Relaxed structures: Pb2CdSnTe4

One point defect at a time was put into Pb2CdSnTe4: Cd vacancy; Sn-on-Pb antisite (site 2 of 2). The perfect cell has 32 atoms. Its lattice was held, and the atoms relaxed.

Pb2CdSnTe4 (P4mm), relaxed in PBEsol:
{"group": "P4mm", "cell": {"a": 4.467, "c": 12.544}, "sites": [["Cd", "1b", 0.5, 0.5, 0.7512], ["Pb", "1a", 0, 0, 0.5018], ["Pb", "1b", 0.5, 0.5, 0.2507], ["Sn", "1a", 0, 0, 0.994], ["Te", "1a", 0, 0, 0.2456], ["Te", "1a", 0, 0, 0.7528], ["Te", "1b", 0.5, 0.5, 0.5126], ["Te", "1b", 0.5, 0.5, 0.9912]]}

A neutral Cd vacancy in Pb2CdSnTe4 (P4mm), 32-atom cell, relaxed in r2SCAN:
{"group": "I4mm", "cell": {"a": 9.068, "c": 25.412}, "sites": [["Cd", "2a", 0, 0, 0.625], ["Cd", "4b", 0, 0.5, 0.1252], ["Pb", "2a", 0, 0, 0.3705], ["Pb", "2a", 0, 0, 0.8778], ["Pb", "4b", 0, 0.5, 0.3743], ["Pb", "8c", 0.249, 0.249, 0.2478], ["Sn", "8c", 0.2494, 0.2494, 0.0055], ["Te", "2a", 0, 0, 0.0039], ["Te", "2a", 0, 0, 0.2465], ["Te", "2a", 0, 0, 0.4999], ["Te", "2a", 0, 0, 0.7487], ["Te", "4b", 0, 0.5, 0.0042], ["Te", "4b", 0, 0.5, 0.2435], ["Te", "8c", 0.2354, 0.2354, 0.6222], ["Te", "8c", 0.2499, 0.2499, 0.3768]]}

A neutral Cd vacancy in Pb2CdSnTe4 (P4mm), 32-atom cell, relaxed in PBEsol:
{"group": "I4mm", "cell": {"a": 8.934, "c": 25.087}, "sites": [["Cd", "2a", 0, 0, 0.6246], ["Cd", "4b", 0, 0.5, 0.1244], ["Pb", "2a", 0, 0, 0.3702], ["Pb", "2a", 0, 0, 0.8784], ["Pb", "4b", 0, 0.5, 0.3738], ["Pb", "8c", 0.2493, 0.2493, 0.248], ["Sn", "8c", 0.2495, 0.2495, 0.004], ["Te", "2a", 0, 0, 0.0052], ["Te", "2a", 0, 0, 0.2452], ["Te", "2a", 0, 0, 0.4996], ["Te", "2a", 0, 0, 0.7499], ["Te", "4b", 0, 0.5, 0.004], ["Te", "4b", 0, 0.5, 0.2437], ["Te", "8c", 0.2348, 0.2348, 0.623], ["Te", "8c", 0.2498, 0.2498, 0.3777]]}

A neutral Sn-on-Pb antisite (site 2 of 2) in Pb2CdSnTe4 (P4mm), 32-atom cell, relaxed in r2SCAN:
{"group": "I4mm", "cell": {"a": 9.068, "c": 25.412}, "sites": [["Cd", "8c", 0.2496, 0.2496, 0.3751], ["Pb", "2a", 0, 0, 0.9987], ["Pb", "4b", 0, 0.5, 0.4991], ["Pb", "8c", 0.2498, 0.2498, 0.6258], ["Sn", "2a", 0, 0, 0.2545], ["Sn", "2a", 0, 0, 0.4978], ["Sn", "2a", 0, 0, 0.7533], ["Sn", "4b", 0, 0.5, 0.2541], ["Te", "2a", 0, 0, 0.1257], ["Te", "2a", 0, 0, 0.3739], ["Te", "2a", 0, 0, 0.6224], ["Te", "2a", 0, 0, 0.8722], ["Te", "4b", 0, 0.5, 0.1262], ["Te", "4b", 0, 0.5, 0.373], ["Te", "8c", 0.2472, 0.2472, 0.4931], ["Te", "8c", 0.2499, 0.2499, 0.2551]]}

A neutral Sn-on-Pb antisite (site 2 of 2) in Pb2CdSnTe4 (P4mm), 32-atom cell, relaxed in PBEsol:
{"group": "I4mm", "cell": {"a": 8.934, "c": 25.087}, "sites": [["Cd", "8c", 0.2499, 0.2499, 0.3746], ["Pb", "2a", 0, 0, 0.9985], ["Pb", "4b", 0, 0.5, 0.4994], ["Pb", "8c", 0.2499, 0.2499, 0.6248], ["Sn", "2a", 0, 0, 0.2532], ["Sn", "2a", 0, 0, 0.4978], ["Sn", "2a", 0, 0, 0.7516], ["Sn", "4b", 0, 0.5, 0.2532], ["Te", "2a", 0, 0, 0.1271], ["Te", "2a", 0, 0, 0.3749], ["Te", "2a", 0, 0, 0.624], ["Te", "2a", 0, 0, 0.8729], ["Te", "4b", 0, 0.5, 0.1275], ["Te", "4b", 0, 0.5, 0.3739], ["Te", "8c", 0.2471, 0.2471, 0.4941], ["Te", "8c", 0.25, 0.25, 0.2546]]}
